Relaxed structures: In3PSb2

Films of In3PSb2 with (010) faces were cut to different thicknesses. Each has the bulk's composition, and bare surfaces. Indices refer to the conventional cell of the ordered crystal (Cm). On the cubic axes of the simpler crystal in which P and Sb aren't told apart, (010) is of the type {110}. The in-plane lattice was held at the bulk's, and all atoms relaxed.

In3PSb2 (Cm), relaxed in r2SCAN (VASP):
{"group": "Cm", "cell": {"a": 7.75, "b": 13.449, "c": 7.769, "beta": 109.31}, "sites": [["In", "2a", 0.1519, 0, 0.5132], ["In", "2a", 0.1668, 0.5, 0.0047], ["In", "4b", 0.1582, 0.1661, 0.9754], ["In", "4b", 0.1817, 0.3208, 0.5143], ["P", "4b", 0.0412, 0.1655, 0.6237], ["Sb", "2a", 0.0428, 0.5, 0.6239], ["Sb", "2a", 0.0451, 0, 0.1271], ["Sb", "4b", 0.0407, 0.3295, 0.1271]]}

In3PSb2 (Cm), relaxed in PBEsol (VASP):
{"group": "Cm", "cell": {"a": 7.707, "b": 13.376, "c": 7.727, "beta": 109.29}, "sites": [["In", "2a", 0.1518, 0, 0.5133], ["In", "2a", 0.1669, 0.5, 0.0048], ["In", "4b", 0.1579, 0.1662, 0.9749], ["In", "4b", 0.182, 0.3207, 0.5146], ["P", "4b", 0.041, 0.1654, 0.6233], ["Sb", "2a", 0.0429, 0.5, 0.6237], ["Sb", "2a", 0.0455, 0, 0.1274], ["Sb", "4b", 0.0405, 0.3295, 0.1275]]}

The (010) surface of In3PSb2 (Cm), 6.7 Å film, relaxed in r2SCAN (VASP):
12
Lattice="7.7687 -0.0022 0 -2.5613 7.3148 0 0 0 17.796" pbc="T T F"
Sb 4.414 6.956 6.246
P 1.73 3.357 6.586
In -0.565 2.359 7.008
In 1.921 5.851 7.008
In 2.684 2.684 8.898
Sb 5.419 3.482 8.898
In 5.335 6.307 8.898
Sb 0.265 7.156 8.898
In -0.565 2.359 10.788
In 1.921 5.851 10.788
P 1.73 3.357 11.21
Sb 4.414 6.956 11.55

The (010) surface of In3PSb2 (Cm), 6.7 Å film, relaxed in PBEsol (VASP):
12
Lattice="7.7269 -0.0002 0 -2.5456 7.2739 0 0 0 17.796" pbc="T T F"
Sb 4.395 6.914 6.255
P 1.734 3.328 6.581
In -0.557 2.342 7.033
In 1.915 5.814 7.032
In 2.655 2.685 8.898
Sb 5.383 3.473 8.898
In 5.292 6.291 8.898
Sb 0.259 7.127 8.898
In -0.557 2.342 10.763
In 1.915 5.814 10.764
P 1.734 3.328 11.215
Sb 4.395 6.914 11.541

The (010) surface of In3PSb2 (Cm), 13.4 Å film, relaxed in r2SCAN (VASP):
24
Lattice="7.7687 -0.0022 0 -2.5613 7.3148 0 0 0 24.484" pbc="T T F"
Sb 4.427 6.936 6.079
P 1.794 3.324 6.661
In -0.479 2.259 7.065
In 2.034 5.818 7.113
In 5.495 6.185 8.612
In 2.801 2.61 8.91
Sb 5.523 3.408 8.905
Sb 0.357 7.086 8.985
Sb 4.261 7.05 11.032
P 1.661 3.415 11.125
In -0.778 2.557 11.194
In 1.608 6.028 11.334
In 2.888 2.371 13.15
In -2.059 6.215 13.29
P 0.38 7.072 13.359
Sb 5.542 3.392 13.452
Sb 1.638 3.429 15.499
In 1.52 6.267 15.574
Sb 4.242 7.065 15.579
In 6.775 2.528 15.872
In 3.315 2.16 17.371
In -1.759 5.916 17.419
P 0.514 6.982 17.823
Sb 5.708 3.279 18.405

The (010) surface of In3PSb2 (Cm), 13.4 Å film, relaxed in PBEsol (VASP):
24
Lattice="7.7269 -0.0002 0 -2.5456 7.2739 0 0 0 24.484" pbc="T T F"
Sb 4.396 6.903 6.096
P 1.792 3.303 6.678
In -0.471 2.239 7.121
In 2.031 5.785 7.168
In 5.464 6.152 8.609
In 2.781 2.602 8.927
Sb 5.49 3.391 8.943
Sb 0.352 7.052 9.02
Sb 4.241 7.01 11.02
P 1.653 3.4 11.127
In -0.77 2.541 11.216
In 1.605 5.994 11.35
In 2.878 2.357 13.134
In -2.043 6.178 13.268
P 0.38 7.037 13.357
Sb 5.514 3.373 13.464
Sb 1.624 3.415 15.464
Sb 4.217 7.027 15.541
In 1.508 6.239 15.557
In 6.737 2.515 15.875
In 3.303 2.148 17.316
In -1.743 5.876 17.363
P 0.519 6.94 17.806
Sb 5.669 3.266 18.388

The (010) surface of In3PSb2 (Cm), 20.1 Å film, relaxed in r2SCAN (VASP):
36
Lattice="7.7687 -0.0022 0 -2.5613 7.3148 0 0 0 31.172" pbc="T T F"
Sb 4.46 6.905 6.067
P 1.84 3.312 6.677
In -0.435 2.234 7.015
In 2.066 5.808 7.128
In 5.523 6.17 8.609
Sb 5.551 3.388 8.82
In 2.831 2.596 8.936
Sb 0.385 7.071 9.009
Sb 4.289 7.03 11.028
In -0.743 2.536 11.082
P 1.69 3.397 11.154
In 1.634 6.014 11.36
In 2.899 2.36 13.208
Sb 5.545 3.386 13.287
In -2.045 6.194 13.3
P 0.393 7.056 13.395
In 6.827 2.467 15.586
Sb 1.69 3.391 15.586
In 1.548 6.243 15.586
Sb 4.281 7.012 15.586
P 0.393 7.056 17.777
Sb 5.545 3.386 17.885
In -2.045 6.194 17.872
In 2.899 2.36 17.964
In 1.634 6.014 19.812
P 1.69 3.397 20.018
In -0.743 2.536 20.09
Sb 4.289 7.03 20.144
In 2.831 2.596 22.236
Sb 0.385 7.071 22.163
Sb 5.551 3.388 22.352
In 5.523 6.17 22.563
In 2.066 5.808 24.044
In -0.435 2.234 24.158
P 1.84 3.312 24.495
Sb 4.46 6.905 25.105

The (010) surface of In3PSb2 (Cm), 20.1 Å film, relaxed in PBEsol (VASP):
36
Lattice="7.7269 -0.0002 0 -2.5456 7.2739 0 0 0 31.172" pbc="T T F"
Sb 4.431 6.872 6.107
P 1.842 3.292 6.715
In -0.425 2.218 7.081
In 2.061 5.779 7.199
In 5.49 6.143 8.634
Sb 5.516 3.374 8.864
In 2.81 2.591 8.976
Sb 0.378 7.039 9.061
Sb 4.265 6.989 11.045
In -0.734 2.519 11.106
P 1.682 3.38 11.181
In 1.626 5.978 11.392
In 2.886 2.344 13.221
Sb 5.516 3.366 13.3
In -2.031 6.157 13.307
P 0.392 7.018 13.411
In 6.796 2.449 15.586
Sb 1.687 3.373 15.586
In 1.542 6.208 15.586
Sb 4.261 6.967 15.586
P 0.392 7.018 17.761
Sb 5.516 3.366 17.872
In -2.031 6.157 17.865
In 2.886 2.344 17.951
In 1.626 5.978 19.78
P 1.682 3.38 19.991
In -0.734 2.519 20.066
Sb 4.265 6.989 20.127
Sb 0.378 7.039 22.111
In 2.81 2.591 22.196
Sb 5.516 3.374 22.308
In 5.49 6.143 22.538
In 2.061 5.779 23.973
In -0.425 2.218 24.091
P 1.842 3.292 24.457
Sb 4.431 6.872 25.065
